Relaxed structures: MnReS4

A uniaxial stress strained MnReS4 along [001]. Positive strain is tensile. Indices refer to the conventional cell of the ordered crystal (P-1). The atoms and the rest of the lattice relaxed, so that the only stress is the imposed one.

MnReS4 (P-1), -0.75% uniaxial strain along [001], relaxed in PBE+D3(BJ) (GPAW):
{"group": "P-1", "cell": {"a": 6.186, "b": 6.213, "c": 6.285, "alpha": 118.84, "beta": 91.84, "gamma": 104.76}, "sites": [["Mn", "2i", 0.4966, 0.4866, 0.2878], ["Re", "2i", 0.49, 0.055, 0.3107], ["S", "2i", 0.2178, 0.2632, 0.3895], ["S", "2i", 0.2358, 0.711, 0.3374], ["S", "2i", 0.2743, 0.7652, 0.8837], ["S", "2i", 0.3086, 0.2637, 0.8737]]}

MnReS4 (P-1), -1.5% uniaxial strain along [001], relaxed in PBE+D3(BJ) (GPAW):
{"group": "P-1", "cell": {"a": 6.197, "b": 6.21, "c": 6.237, "alpha": 118.61, "beta": 91.77, "gamma": 104.84}, "sites": [["Mn", "2i", 0.4968, 0.4869, 0.2877], ["Re", "2i", 0.4895, 0.0551, 0.3107], ["S", "2i", 0.2177, 0.2628, 0.3893], ["S", "2i", 0.2358, 0.7101, 0.3371], ["S", "2i", 0.2738, 0.764, 0.8835], ["S", "2i", 0.3083, 0.2625, 0.8736]]}

MnReS4 (P-1), -2.25% uniaxial strain along [001], relaxed in PBE+D3(BJ) (GPAW):
{"group": "P-1", "cell": {"a": 6.19, "b": 6.207, "c": 6.208, "alpha": 104.93, "beta": 91.7, "gamma": 118.37}, "sites": [["Mn", "2i", 0.2876, 0.4873, 0.4971], ["Re", "2i", 0.3107, 0.0552, 0.4891], ["S", "2i", 0.1168, 0.2372, 0.7268], ["S", "2i", 0.1266, 0.7388, 0.692], ["S", "2i", 0.3369, 0.7093, 0.2359], ["S", "2i", 0.3892, 0.2623, 0.2176]]}

MnReS4 (P-1), -2.25% uniaxial strain along [001], other dimensions held, relaxed in PBE+D3(BJ) (GPAW):
{"group": "P-1", "cell": {"a": 6.174, "b": 6.184, "c": 6.19, "alpha": 118.53, "beta": 91.84, "gamma": 104.8}, "sites": [["Mn", "2i", 0.4969, 0.4872, 0.2877], ["Re", "2i", 0.4894, 0.0551, 0.3106], ["S", "2i", 0.2159, 0.2621, 0.3885], ["S", "2i", 0.234, 0.7091, 0.3359], ["S", "2i", 0.2718, 0.7629, 0.8828], ["S", "2i", 0.3064, 0.2616, 0.873]]}
